Relaxed structures: HfZr2CN2

The amount of Cl in HfZr2CN2 was varied, by putting it in place of one N atom (site 1 of 2) in cells of 30 and 12 atoms. In each cell the atoms and the lattice relaxed.

Cl substituting for N (site 1 of 2) in HfZr2CN2 (Imm2), 10% Cl, relaxed in PBE (Quantum ESPRESSO):
30
Lattice="4.9483 2.3215 -4.963 4.9483 2.3215 4.963 6.6045 -4.6573 0" pbc="T T T"
Zr 8.251 -0.007 -4.925
C 6.6 -0.013 -3.284
C 9.901 -0.001 -3.284
Zr 9.753 -2.315 -3.166
Zr 6.748 2.301 -3.166
Hf 4.952 0.007 -1.7
Hf 8.251 -0.007 -1.697
Hf 11.549 -0.022 -1.7
N 4.948 2.321 -1.673
N 8.217 -2.352 -1.617
N 8.284 2.338 -1.617
Zr 9.893 -2.328 0.021
Zr 6.603 -2.108 0.026
N 9.913 -0.062 -0.03
N 3.287 -0.005 -0.04
N 6.588 0.048 -0.03
N 13.214 -0.009 -0.04
Zr 9.898 2.094 0.026
Zr 6.608 2.314 0.021
C 8.207 -2.344 1.648
C 8.294 2.33 1.648
Zr 4.936 0.003 1.685
Zr 8.251 -0.007 1.665
Zr 11.565 -0.018 1.685
C 4.948 2.321 1.692
Hf 9.771 -2.297 3.144
Hf 6.73 2.283 3.144
N 6.614 -0.003 3.305
N 9.887 -0.011 3.305
Cl 4.948 2.321 4.952

Cl substituting for N (site 1 of 2) in HfZr2CN2 (Imm2), 25% Cl, relaxed in PBE (Quantum ESPRESSO):
12
Lattice="3.3594 4.7552 0 3.3306 -4.7348 0 1.6797 2.3776 -5.0686" pbc="T T T"
Zr 5.003 0.271 -5.038
Zr 5.046 4.504 -5.038
C 3.345 0.01 -3.428
C 3.359 4.755 -3.361
Zr 3.494 2.411 -3.182
Zr 6.555 2.364 -3.182
Hf 4.912 -0.071 -1.907
Hf 1.778 0.091 -1.907
N 1.68 2.378 -1.705
N 5.025 2.388 -1.6
N 3.345 0.01 -0.047
Cl 3.359 4.755 -0.016
